Orthorhombic SrPb3V2O8 from first principles

SrPb3V2O8 was derived from Sr2VO4 (I4/mmm) by replacing 75% of the Sr by Ba in an ordered pattern, then replacing Ba by Pb.

VASP relaxed the cell in r2SCAN, with PBE PAW potentials (O, V_sv, Sr_sv, Pb_d), a 520 eV cutoff, Gaussian smearing of 0.1 eV. A copy was also relaxed with PBEsol (VASP).

Computing times, on virtual CPUs of a shared Intel Xeon server
Method | k-points | One run
r2SCAN (VASP) | 6×6×6 | not given
r2SCAN (GPAW) | 6×6×6 | 18 min on 8 CPUs
PBEsol (VASP) | 6×6×6 | not given
v2-sregTM (VASP) | 6×6×6 | not given
HSE06 (VASP) | 3×3×3 | not given
One run is the wall time to compute the 14-atom cell from scratch, at fixed geometry with those k-points, plus any analysis of its bands, orbitals and charges, which differs between methods.

A machine-learned potential finds that this structure, once disturbed, distorts and gains at least 15 meV per atom. r2SCAN tends to overstate a metal's moments. r2SCAN often misses the gap of magnetic compounds like this one. The density of states is a broadened average over interpolated bands, and can be 20% or more from the value at the Fermi level itself. Bulk SrPb3V2O8 was computed with parallel spins. At its relaxed geometry under PBEsol, one antiparallel start ends about 110 meV per magnetic atom higher, and no other order was tried. That test may not hold for r2SCAN, which finds much larger moments.

data_SrPb3V2O8
_symmetry_space_group_name_H-M 'Amm2'
_symmetry_Int_Tables_number 38
_cell_length_a 5.377
_cell_length_b 5.377
_cell_length_c 13.016
_cell_angle_alpha 90
_cell_angle_beta 90
_cell_angle_gamma 90
loop_
_atom_site_label
_atom_site_fract_x
_atom_site_fract_y
_atom_site_fract_z
O1 0.2495 0.2507 0.0014
O2 0 0 0.1559
O3 0.5 0 0.656
O4 0.5 0 0.3472
O5 0 0 0.8435
V1 0 0 0.9996
V2 0.5 0 0.5009
Pb1 0 0 0.3465
Pb2 0.5 0 0.848
Pb3 0.5 0 0.1506
Sr1 0 0 0.6461

Formation energy (eV/atom): r2SCAN gives −2.139, PBEsol gives −1.995
Spin moment per atom (μB): r2SCAN gives 0.14, PBEsol gives 0.12
Volume per atom (Å³): r2SCAN gives 13.44, PBEsol gives 13.20
Density of states within 0.4 eV of E_F (states/eV per atom): r2SCAN gives 0.24, PBEsol gives 0.28

It has no band gap in r2SCAN, and the states at the Fermi level are mainly V d. PBEsol+DMFT in the program w2dynamics has no result, as its self-consistent loop didn't settle.

At 0 K, the machine-learned potential SevenNet-0 finds it unstable, with imaginary vibration at the zone centre (down to 83i cm⁻¹).